Relaxed structures: CH7P7O4

In CH7P7O4, every O atom was replaced by S or Se. Each began in the structure of CH7P7O4, and the atoms and the lattice relaxed within its symmetry.

CH7P7O4 (Pc), relaxed in r2SCAN+D3(BJ):
{"group": "Pc", "cell": {"a": 3.748, "b": 8.695, "c": 16.923, "beta": 97.94}, "sites": [["C", "2a", 0.9318, 0.4814, 0.8066], ["H", "2a", 0.1488, 0.1486, 0.4614], ["H", "2a", 0.231, 0.229, 0.8161], ["H", "2a", 0.3093, 0.3705, 0.9251], ["H", "2a", 0.7263, 0.3002, 0.4776], ["H", "2a", 0.7553, 0.2409, 0.2992], ["H", "2a", 0.8114, 0.421, 0.1707], ["H", "2a", 0.8477, 0.334, 0.6807], ["O", "2a", 0.119, 0.1691, 0.6224], ["O", "2a", 0.6126, 0.0657, 0.7354], ["O", "2a", 0.6458, 0.0587, 0.9982], ["O", "2a", 0.7065, 0.3568, 0.0273], ["P", "2a", 0.0314, 0.3335, 0.3399], ["P", "2a", 0.0359, 0.3163, 0.8659], ["P", "2a", 0.0976, 0.3088, 0.4698], ["P", "2a", 0.2356, 0.1895, 0.1393], ["P", "2a", 0.323, 0.0461, 0.6677], ["P", "2a", 0.6669, 0.4579, 0.7114], ["P", "2a", 0.7191, 0.1924, 0.0517]]}

CH7P7S4 (Pc), relaxed in rVV10:
{"group": "Pc", "cell": {"a": 4.155, "b": 8.709, "c": 19.163, "beta": 101.86}, "sites": [["C", "2a", 0.9466, 0.4818, 0.8108], ["H", "2a", 0.137, 0.1007, 0.4195], ["H", "2a", 0.2312, 0.2324, 0.8385], ["H", "2a", 0.355, 0.4126, 0.9213], ["H", "2a", 0.727, 0.4578, 0.1839], ["H", "2a", 0.7426, 0.2371, 0.4334], ["H", "2a", 0.7642, 0.2455, 0.282], ["H", "2a", 0.8551, 0.3035, 0.7071], ["P", "2a", 0.0447, 0.3224, 0.3227], ["P", "2a", 0.0772, 0.3396, 0.8778], ["P", "2a", 0.0883, 0.2574, 0.4374], ["P", "2a", 0.1755, 0.2283, 0.1551], ["P", "2a", 0.2549, 0.011, 0.6763], ["P", "2a", 0.6686, 0.4229, 0.7307], ["P", "2a", 0.8413, 0.2504, 0.0542], ["S", "2a", 0.1353, 0.1841, 0.6114], ["S", "2a", 0.5055, 0.0312, 0.7758], ["S", "2a", 0.6328, 0.0894, 0.9899], ["S", "2a", 0.7722, 0.4718, 0.0385]]}

CH7P7Se4 (Pc), relaxed in rVV10:
{"group": "Pc", "cell": {"a": 4.247, "b": 8.415, "c": 20.252, "beta": 101.9}, "sites": [["C", "2a", 0.9512, 0.4699, 0.8132], ["H", "2a", 0.1181, 0.0875, 0.4065], ["H", "2a", 0.1973, 0.2114, 0.8533], ["H", "2a", 0.3002, 0.4092, 0.9257], ["H", "2a", 0.6999, 0.215, 0.4079], ["H", "2a", 0.7821, 0.4839, 0.1901], ["H", "2a", 0.8099, 0.2508, 0.2747], ["H", "2a", 0.9019, 0.2725, 0.7208], ["P", "2a", 0.0344, 0.3336, 0.8823], ["P", "2a", 0.0393, 0.2456, 0.424], ["P", "2a", 0.0659, 0.3287, 0.3201], ["P", "2a", 0.1806, 0.2487, 0.1526], ["P", "2a", 0.2769, 0.002, 0.1751], ["P", "2a", 0.7061, 0.3994, 0.7356], ["P", "2a", 0.8482, 0.2611, 0.0576], ["Se", "2a", 0.2226, 0.197, 0.6093], ["Se", "2a", 0.4628, 0.0153, 0.7825], ["Se", "2a", 0.6302, 0.0724, 0.9957], ["Se", "2a", 0.7274, 0.494, 0.5392]]}
